W4Ru5Ag (C2/m)

W4Ru5Ag was built from Nb4Ru5Pt (C2/m) by replacing Pt by Ag, then replacing Nb by W.

Method
The geometry is from r2SCAN (our DFT code, 500 eV cutoff) under symmetry constraints. Single-point runs followed with the hybrid HSE06 (our DFT code). Values from PBEsol (our DFT code) and the machine-learned potential PET-MAD-S 1.6 follow a separate relaxation.

Computing times, on virtual CPUs of a shared AMD EPYC server
Method | k-points | One run
r2SCAN (our DFT code) | 9×9×7 | 71 s on 2 CPUs
r2SCAN (VASP) | 9×9×7 | not given
PBEsol (our DFT code) | 9×9×7 | 97 s on 1 CPU
r2SCAN (our DFT code, second run) | 9×9×7 | 54 s on 2 CPUs
HSE06 (our DFT code) | 9×9×7 | 76 s on 16 CPUs
HISS (our DFT code) | 9×9×7 | 75 s on 16 CPUs
PET-MAD-S 1.6 | n/a | under 1 s on 1 CPU
One run is the wall time to compute the 10-atom cell from scratch, at fixed geometry with those k-points, plus any analysis of its bands, orbitals and charges, which differs between methods.

HSE06 tends to make a metal's bands too wide and its moments too large, so a GGA is often nearer to measurement. The density of states is a broadened average over interpolated bands, and can be 20% or more from the value at the Fermi level itself.

Structure
data_W4Ru5Ag
_symmetry_space_group_name_H-M 'C2/m'
_symmetry_Int_Tables_number 12
_cell_length_a 13.987
_cell_length_b 3.966
_cell_length_c 5.404
_cell_angle_alpha 90
_cell_angle_beta 100.33
_cell_angle_gamma 90
loop_
_atom_site_label
_atom_site_fract_x
_atom_site_fract_y
_atom_site_fract_z
W1 0.2076 0 0.6036
W2 0.3953 0 0.1754
Ru1 0 0 0
Ru2 0.1944 0 0.0953
Ru3 0.5997 0 0.3058
Ag1 0 0 0.5

Stability
At 0 K, PBEsol finds no imaginary vibration at the zone centre. In r2SCAN it is unstable against its elements.

Properties
Property | r2SCAN | HSE06 | PBEsol | PET-MAD-S 1.6
Formation energy (eV/atom) | 0.177 | n/a | 0.145 | 0.206
Volume per atom (Å³) | 14.74 | n/a | 14.54 | 14.71
Bulk modulus (GPa) | n/a | n/a | 300 | 272
Density of states at E_F (states/eV per atom) | 0.57 | 0.41 | 0.63 | n/a
Shear modulus (GPa) | n/a | n/a | 142 | 112
Debye temperature from elasticity (K) | n/a | n/a | 413 | 368
Highest phonon at Γ (cm⁻¹) | n/a | n/a | 243 | 248

It has no band gap in r2SCAN, and the states at the Fermi level are mainly Ru d and W d. It has none in HSE06 or HISS either.